Cs2CdCl3F (I4mm)

Cs2CdCl3F was modelled from Cs2CdCl4 (I4/mmm) by replacing 25% of the Cl by F in an ordered pattern.

How was it computed?
Structure relaxed by PBE in the program VASP. Also run on that structure: the hybrid PBE0@PBE (GPAW) and LDA (GPAW). Relaxed separately: the machine-learned potential SevenNet-l3i5.

Computing times, on virtual CPUs of a shared server
Method | k-points | One run
PBE (VASP) | 5×5×5 | not given
LDA (GPAW) | 5×5×5 | 7 min on 2 CPUs
PBE0@PBE (GPAW) | 3×3×3 | 4.8 min on 2 CPUs
SevenNet-l3i5 | n/a | 2.8 s on 1 CPU
One run is the wall time to compute the 7-atom cell from scratch, at fixed geometry with those k-points, plus any analysis of its bands, orbitals and charges, which differs between methods.

A machine-learned potential finds that this structure, once disturbed, distorts and gains at least 13 meV per atom. The PBE0@PBE k-mesh misses a band edge, which was reached by a step of 0.21 eV along the PBE bands.

What does the calculation predict?
Band gap (eV): PBE gives 3.28, PBE0@PBE gives 5.32, LDA gives 2.97
Formation energy (eV/atom): PBE gives −1.839, SevenNet-l3i5 gives −1.858
Volume per atom (Å³): PBE gives 33.13, SevenNet-l3i5 gives 33.20
Harmonic-mean electron mass (m_e): LDA gives 0.512
Harmonic-mean hole mass (m_e): LDA gives 0.94

In PBE the gap is indirect; the valence edge is mainly Cl p.

What is known of its stability?
At 0 K, PBE finds a vibration that is very soft or unstable.

Where are the atoms?
The crystal is tetragonal (I4mm). Its primitive cell in POSCAR format:
Cs2CdCl3F
1.0
0 -5.402 0
-5.402 0 0
2.701 -2.701 -7.9462
F Cl Cd Cs
1 3 1 2
Direct
0.1502 0.8498 0.6996
0.8473 0.1527 0.3054
0.5045 0.9955 0.9909
0.0045 0.4955 0.9909
0.0123 0.9877 0.9754
0.3418 0.6582 0.3164
0.6393 0.3607 0.7214

Cd has 5 Cl at 2.62 to 2.70 and 1 F at 2.19 Å.